Relaxed structures: TiV5

In TiV5, one Ti atom in 4 was replaced by Sc, Zr or Hf. All runs used one cell of 24 atoms, in which the atoms and the lattice relaxed.

TiV5 (C2/m), relaxed in r2SCAN:
{"group": "C2/m", "cell": {"a": 4.348, "b": 12.667, "c": 3.025, "beta": 90.2}, "sites": [["Ti", "2a", 0, 0, 0], ["V", "2d", 0, 0.5, 0.5], ["V", "4g", 0, 0.3349, 0], ["V", "4h", 0, 0.178, 0.5]]}

TiV5 (C2/m), relaxed in PBEsol:
{"group": "C2/m", "cell": {"a": 4.291, "b": 12.618, "c": 2.995, "beta": 90.26}, "sites": [["Ti", "2a", 0, 0, 0], ["V", "2d", 0, 0.5, 0.5], ["V", "4g", 0, 0.3342, 0], ["V", "4h", 0, 0.1768, 0.5]]}

TiV5 (C2/m), relaxed in r2SCAN+D3(BJ)-ATM:
{"group": "C2/m", "cell": {"a": 4.327, "b": 12.622, "c": 3.014, "beta": 90.24}, "sites": [["Ti", "2a", 0, 0, 0], ["V", "2d", 0, 0.5, 0.5], ["V", "4g", 0, 0.3349, 0], ["V", "4h", 0, 0.1777, 0.5]]}

TiV5 (C2/m), relaxed in HSE06:
{"group": "C2/m", "cell": {"a": 4.426, "b": 12.386, "c": 3.008, "beta": 90.09}, "sites": [["Ti", "2a", 0, 0, 0], ["V", "2d", 0, 0.5, 0.5], ["V", "4g", 0, 0.3359, 0], ["V", "4h", 0, 0.1828, 0.5]]}

Sc substituting for Ti in TiV5 (C2/m), 1 in 4, relaxed in r2SCAN:
{"group": "C2/m", "cell": {"a": 7.491, "b": 12.757, "c": 7.482, "beta": 108.5}, "sites": [["Sc", "2a", 0, 0, 0], ["Ti", "2d", 0, 0.5, 0.5], ["Ti", "4i", 0.2439, 0, 0.7469], ["V", "4g", 0, 0.3328, 0], ["V", "4h", 0, 0.166, 0.5], ["V", "4i", 0.1045, 0.5, 0.8814], ["V", "4i", 0.1348, 0, 0.3932], ["V", "8j", 0.1253, 0.1843, 0.867], ["V", "8j", 0.127, 0.3233, 0.3768], ["V", "8j", 0.247, 0.3341, 0.748]]}

Sc substituting for Ti in TiV5 (C2/m), 1 in 4, relaxed in PBEsol:
{"group": "C2/m", "cell": {"a": 7.417, "b": 12.673, "c": 7.406, "beta": 108.69}, "sites": [["Sc", "2a", 0, 0, 0], ["Ti", "2d", 0, 0.5, 0.5], ["Ti", "4i", 0.2435, 0, 0.7474], ["V", "4g", 0, 0.3326, 0], ["V", "4h", 0, 0.1665, 0.5], ["V", "4i", 0.1059, 0.5, 0.8803], ["V", "4i", 0.1356, 0, 0.3922], ["V", "8j", 0.1254, 0.1829, 0.8684], ["V", "8j", 0.1272, 0.3243, 0.3762], ["V", "8j", 0.2465, 0.3335, 0.7479]]}

Sc substituting for Ti in TiV5 (C2/m), 1 in 4, relaxed in r2SCAN+D3(BJ)-ATM:
{"group": "C2/m", "cell": {"a": 7.46, "b": 12.705, "c": 7.452, "beta": 108.52}, "sites": [["Sc", "2a", 0, 0, 0], ["Ti", "2d", 0, 0.5, 0.5], ["Ti", "4i", 0.2438, 0, 0.7469], ["V", "4g", 0, 0.3329, 0], ["V", "4h", 0, 0.1659, 0.5], ["V", "4i", 0.1051, 0.5, 0.8812], ["V", "4i", 0.1349, 0, 0.3925], ["V", "8j", 0.1253, 0.1839, 0.8673], ["V", "8j", 0.1269, 0.3235, 0.3766], ["V", "8j", 0.247, 0.3342, 0.7481]]}

Sc substituting for Ti in TiV5 (C2/m), 1 in 4, relaxed in HSE06:
{"group": "C2/m", "cell": {"a": 7.507, "b": 12.462, "c": 7.519, "beta": 106.55}, "sites": [["Sc", "2a", 0, 0, 0], ["Ti", "2d", 0, 0.5, 0.5], ["Ti", "4i", 0.2494, 0.5, 0.2517], ["V", "4g", 0, 0.3324, 0], ["V", "4h", 0, 0.1679, 0.5], ["V", "4i", 0.103, 0.5, 0.8835], ["V", "4i", 0.1181, 0, 0.396], ["V", "8j", 0.1303, 0.3182, 0.3708], ["V", "8j", 0.1342, 0.1872, 0.8621], ["V", "8j", 0.2495, 0.3355, 0.7484]]}

Zr substituting for Ti in TiV5 (C2/m), 1 in 4, relaxed in r2SCAN:
{"group": "C2/m", "cell": {"a": 7.502, "b": 12.8, "c": 7.454, "beta": 108.68}, "sites": [["Ti", "2d", 0, 0.5, 0.5], ["Ti", "4i", 0.2395, 0, 0.7407], ["V", "4g", 0, 0.3326, 0], ["V", "4h", 0, 0.1666, 0.5], ["V", "4i", 0.1053, 0.5, 0.8822], ["V", "4i", 0.143, 0, 0.378], ["V", "8j", 0.1237, 0.1827, 0.8682], ["V", "8j", 0.1295, 0.3238, 0.3791], ["V", "8j", 0.2425, 0.3325, 0.7485], ["Zr", "2a", 0, 0, 0]]}

Zr substituting for Ti in TiV5 (C2/m), 1 in 4, relaxed in PBEsol:
{"group": "C2/m", "cell": {"a": 7.429, "b": 12.712, "c": 7.376, "beta": 108.75}, "sites": [["Ti", "2d", 0, 0.5, 0.5], ["Ti", "4i", 0.2418, 0, 0.743], ["V", "4g", 0, 0.3327, 0], ["V", "4h", 0, 0.1669, 0.5], ["V", "4i", 0.1073, 0.5, 0.8801], ["V", "4i", 0.1395, 0, 0.3794], ["V", "8j", 0.124, 0.1812, 0.8694], ["V", "8j", 0.1283, 0.3247, 0.378], ["V", "8j", 0.2429, 0.332, 0.7476], ["Zr", "2a", 0, 0, 0]]}

Zr substituting for Ti in TiV5 (C2/m), 1 in 4, relaxed in r2SCAN+D3(BJ)-ATM:
{"group": "C2/m", "cell": {"a": 7.47, "b": 12.752, "c": 7.425, "beta": 108.71}, "sites": [["Ti", "2d", 0, 0.5, 0.5], ["Ti", "4i", 0.2395, 0, 0.7408], ["V", "4g", 0, 0.3327, 0], ["V", "4h", 0, 0.1665, 0.5], ["V", "4i", 0.1055, 0.5, 0.8819], ["V", "4i", 0.1424, 0, 0.3779], ["V", "8j", 0.1236, 0.1823, 0.8684], ["V", "8j", 0.1294, 0.324, 0.3789], ["V", "8j", 0.2426, 0.3325, 0.7485], ["Zr", "2a", 0, 0, 0]]}

Zr substituting for Ti in TiV5 (C2/m), 1 in 4, relaxed in HSE06:
{"group": "C2/m", "cell": {"a": 7.515, "b": 12.628, "c": 7.444, "beta": 107.91}, "sites": [["Ti", "2d", 0, 0.5, 0.5], ["Ti", "4i", 0.2356, 0, 0.7374], ["V", "4g", 0, 0.333, 0], ["V", "4h", 0, 0.1658, 0.5], ["V", "4i", 0.101, 0.5, 0.886], ["V", "4i", 0.1525, 0, 0.3774], ["V", "8j", 0.1249, 0.1867, 0.8641], ["V", "8j", 0.138, 0.32, 0.3881], ["V", "8j", 0.2415, 0.3333, 0.7506], ["Zr", "2a", 0, 0, 0]]}

Hf substituting for Ti in TiV5 (C2/m), 1 in 4, relaxed in r2SCAN:
{"group": "C2/m", "cell": {"a": 7.491, "b": 12.767, "c": 7.47, "beta": 108.7}, "sites": [["Hf", "2a", 0, 0, 0], ["Ti", "2d", 0, 0.5, 0.5], ["Ti", "4i", 0.2399, 0, 0.7431], ["V", "4g", 0, 0.3325, 0], ["V", "4h", 0, 0.1663, 0.5], ["V", "4i", 0.1068, 0.5, 0.883], ["V", "4i", 0.1414, 0, 0.382], ["V", "8j", 0.1238, 0.1826, 0.8685], ["V", "8j", 0.1292, 0.3236, 0.3786], ["V", "8j", 0.2444, 0.3336, 0.7488]]}

Hf substituting for Ti in TiV5 (C2/m), 1 in 4, relaxed in PBEsol:
{"group": "C2/m", "cell": {"a": 7.415, "b": 12.686, "c": 7.398, "beta": 108.78}, "sites": [["Hf", "2a", 0, 0, 0], ["Ti", "2d", 0, 0.5, 0.5], ["Ti", "4i", 0.2413, 0, 0.7447], ["V", "4g", 0, 0.3325, 0], ["V", "4h", 0, 0.1669, 0.5], ["V", "4i", 0.1082, 0.5, 0.8811], ["V", "4i", 0.1393, 0, 0.3825], ["V", "8j", 0.124, 0.1813, 0.8695], ["V", "8j", 0.1283, 0.3245, 0.3775], ["V", "8j", 0.2443, 0.333, 0.7482]]}

Hf substituting for Ti in TiV5 (C2/m), 1 in 4, relaxed in r2SCAN+D3(BJ)-ATM:
{"group": "C2/m", "cell": {"a": 7.46, "b": 12.724, "c": 7.441, "beta": 108.73}, "sites": [["Hf", "2a", 0, 0, 0], ["Ti", "2d", 0, 0.5, 0.5], ["Ti", "4i", 0.2398, 0, 0.7432], ["V", "4g", 0, 0.3327, 0], ["V", "4h", 0, 0.1663, 0.5], ["V", "4i", 0.1072, 0.5, 0.8825], ["V", "4i", 0.1416, 0, 0.3816], ["V", "8j", 0.1237, 0.1823, 0.8686], ["V", "8j", 0.1292, 0.3238, 0.3784], ["V", "8j", 0.2443, 0.3336, 0.7489]]}

Hf substituting for Ti in TiV5 (C2/m), 1 in 4, relaxed in HSE06:
{"group": "C2/m", "cell": {"a": 7.497, "b": 12.621, "c": 7.463, "beta": 107.92}, "sites": [["Hf", "2a", 0, 0, 0], ["Ti", "2d", 0, 0.5, 0.5], ["Ti", "4i", 0.2349, 0, 0.7384], ["V", "4g", 0, 0.3332, 0], ["V", "4h", 0, 0.1659, 0.5], ["V", "4i", 0.1019, 0.5, 0.8863], ["V", "4i", 0.152, 0, 0.3793], ["V", "8j", 0.1253, 0.1869, 0.8645], ["V", "8j", 0.138, 0.3198, 0.3879], ["V", "8j", 0.2428, 0.3342, 0.7503]]}
